Relaxed structures: Ba2SrS3

In Ba2SrS3, every Ba atom was replaced by Mg or Pb. Each began in the structure of Ba2SrS3, and the atoms and the lattice relaxed within its symmetry.

Ba2SrS3 (P-3m1), relaxed in MS0 (VASP):
{"group": "P-3m1", "cell": {"a": 4.456, "c": 10.941}, "sites": [["Ba", "2d", "1/3", "2/3", 0.3275], ["S", "1b", 0, 0, 0.5], ["S", "2d", "1/3", "2/3", 0.8448], ["Sr", "1a", 0, 0, 0]]}

Mg2SrS3 (P-3m1), relaxed in MS0 (VASP):
{"group": "P-3m1", "cell": {"a": 3.874, "c": 9.54}, "sites": [["Mg", "2d", "1/3", "2/3", 0.3464], ["S", "1b", 0, 0, 0.5], ["S", "2d", "1/3", "2/3", 0.8018], ["Sr", "1a", 0, 0, 0]]}

Mg2SrS3 (P-3m1), relaxed in LDA (SIESTA):
{"group": "P-3m1", "cell": {"a": 3.836, "c": 9.378}, "sites": [["Mg", "2d", "1/3", "2/3", 0.3452], ["S", "1b", 0, 0, 0.5], ["S", "2d", "1/3", "2/3", 0.8041], ["Sr", "1a", 0, 0, 0]]}

Pb2SrS3 (P-3m1), relaxed in MS0 (VASP):
{"group": "P-3m1", "cell": {"a": 4.251, "c": 10.399}, "sites": [["Pb", "2d", "1/3", "2/3", 0.3353], ["S", "1b", 0, 0, 0.5], ["S", "2d", "1/3", "2/3", 0.8333], ["Sr", "1a", 0, 0, 0]]}

Pb2SrS3 (P-3m1), relaxed in LDA (SIESTA):
{"group": "P-3m1", "cell": {"a": 4.176, "c": 10.235}, "sites": [["Pb", "2d", "1/3", "2/3", 0.3342], ["S", "1b", 0, 0, 0.5], ["S", "2d", "1/3", "2/3", 0.8353], ["Sr", "1a", 0, 0, 0]]}

Pb2SrS3 (P-3m1), held on the lattice of Ba2SrS3, relaxed in MS0 (VASP):
{"group": "P-3m1", "cell": {"a": 4.456, "c": 10.941}, "sites": [["Pb", "2d", "1/3", "2/3", 0.3352], ["S", "1b", 0, 0, 0.5], ["S", "2d", "1/3", "2/3", 0.8332], ["Sr", "1a", 0, 0, 0]]}

Pb2SrS3 (P-3m1), held on the lattice of Ba2SrS3, relaxed in LDA (SIESTA):
{"group": "P-3m1", "cell": {"a": 4.362, "c": 10.708}, "sites": [["Pb", "2d", "1/3", "2/3", 0.3346], ["S", "1b", 0, 0, 0.5], ["S", "2d", "1/3", "2/3", 0.8345], ["Sr", "1a", 0, 0, 0]]}
